Relaxed structures: NiAl

In NiAl, every Ni atom was replaced by Co, Cu or Pt. Each began in the structure of NiAl, and the atoms and the lattice relaxed within its symmetry.

NiAl (Pm-3m), relaxed in AM05+SOC (VASP):
{"group": "Pm-3m", "cell": {"a": 2.862}, "sites": [["Al", "1b", 0.5, 0.5, 0.5], ["Ni", "1a", 0, 0, 0]]}

PtAl (Pm-3m), relaxed in AM05+SOC (VASP):
{"group": "Pm-3m", "cell": {"a": 3.055}, "sites": [["Al", "1b", 0.5, 0.5, 0.5], ["Pt", "1a", 0, 0, 0]]}

CuAl (Pm-3m), held on the lattice of NiAl, relaxed in r2SCAN (VASP):
{"group": "Pm-3m", "cell": {"a": 2.862}, "sites": [["Al", "1b", 0.5, 0.5, 0.5], ["Cu", "1a", 0, 0, 0]]}
